Crystal record: Cd5Pb3S2Se2Te4 (Fmmm)

Cd5Pb3S2Se2Te4 was derived from Pb4SSeTe2 (Pmmm; itself made from Pb2STe by substitution) by replacing 62.5% of the Pb by Cd in an ordered pattern.

How was it computed?
The geometry is from r2SCAN (VASP, 450 eV cutoff) under symmetry constraints. Values from PBEsol (VASP) and the machine-learned potential PET-OMAD-S follow a separate relaxation.

Computing times, on virtual CPUs of a shared Intel Xeon server
Method | k-points | One run
r2SCAN (VASP) | 5×5×5 | not given
r2SCAN (GPAW) | 5×5×5 | 29 min on 8 CPUs
PBEsol (VASP) | 5×5×5 | not given
MS2 (VASP) | 5×5×5 | not given
MVS (VASP) | 5×5×5 | not given
HSE06 (VASP) | 3×3×3 | not given
PET-OMAD-S | n/a | under 1 s on 1 CPU
One run is the wall time to compute the 16-atom cell from scratch, at fixed geometry with those k-points, plus any analysis of its bands, orbitals and charges, which differs between methods.

A machine-learned potential finds that this structure, once disturbed, distorts and gains at least 90 meV per atom. The formation energy's elemental references include the S8 molecule. The density of states is a broadened average over interpolated bands, and can be 20% or more from the value at the Fermi level itself.

Where are the atoms?
The crystal is orthorhombic (Fmmm). Its primitive cell in POSCAR format:
Cd5Pb3S2Se2Te4
1.0
4.3372 5.8625 0
4.3372 -5.8625 0
-4.3372 0 -8.6804
S Se Te Pb Cd
2 2 4 3 5
Direct
0 0.5 0.5
0.5 0 0.5
0.2572 0.7428 0
0.7428 0.2572 0
0.1417 0.1417 0.757
0.6153 0.6153 0.757
0.8583 0.8583 0.243
0.3847 0.3847 0.243
0 0 0
0.7547 0.7547 0.5095
0.2453 0.2453 0.4905
0.5 0.5 0
0.3704 0.8704 0.7408
0.8704 0.3704 0.7408
0.1296 0.6296 0.2592
0.6296 0.1296 0.2592

What is known of its stability?
At 0 K, PET-OMAD-S finds it unstable, with imaginary vibration at the zone centre (down to 83i cm⁻¹).

What does the calculation predict?
Formation energy (eV/atom): r2SCAN gives −0.451, PBEsol gives −0.311, PET-OMAD-S gives −0.311
Volume per atom (Å³): r2SCAN gives 27.59, PBEsol gives 26.59, PET-OMAD-S gives 26.60
Density of states within 0.4 eV of E_F (states/eV per atom): r2SCAN gives 0.16, PBEsol gives 0.18

It has no band gap in r2SCAN.